Computed properties of PbSi6C5Ge2 (R3m)

PbSi6C5Ge2 was derived from SnSi6C5Ge2 (R3m; itself made from SiC by substitution) by replacing Sn by Pb.

rev-vdW-DF2: plane-wave DFT (VASP), gave the structure

Computing times, on virtual CPUs of a shared server
Method | k-points | One run
rev-vdW-DF2 (VASP) | 11×11×11 | 3.1 min on 16 CPUs
r2SCAN+rVV10 (VASP) | 11×11×11 | 29 min on 8 CPUs
One run is the wall time to compute the 14-atom cell from scratch, at fixed geometry with those k-points, plus any analysis of its bands, orbitals and charges, which differs between methods.

A machine-learned potential finds that this structure, once disturbed, distorts and gains at least 73 meV per atom. The density of states is a broadened average over interpolated bands, and can be 20% or more from the value at the Fermi level itself. The formation energy's elemental references include diamond-cubic C.

The crystal is trigonal (R3m). Its primitive cell in extended XYZ format, in Å:
14
Lattice="-1.6183 2.803 0 1.6183 2.803 0 -1.6183 -0.9344 -22.5249" pbc="T T T"
C -1.618 2.803 -0.999
C 0 1.869 -3.454
C 0 3.737 -6.829
C -1.618 2.803 -9.274
C 0 1.869 -11.767
Si -1.618 2.803 -2.904
Si 0 3.737 -8.661
Si -1.618 2.803 -11.165
Si 0 1.869 -13.665
Si -1.618 0.934 -18.867
Si 0 3.737 -0.397
Ge -1.618 0.934 -15.265
Ge -1.618 2.803 -20.496
Pb 0 1.869 -5.777

Property | rev-vdW-DF2
Formation energy (eV/atom) | 0.379
Volume per atom (Å³) | 14.60
Density of states within 0.4 eV of E_F (states/eV per atom) | 0.14

It has no band gap in rev-vdW-DF2, and the states at the Fermi level are mainly Si p and Ge p.

In rev-vdW-DF2 it is unstable against its elements.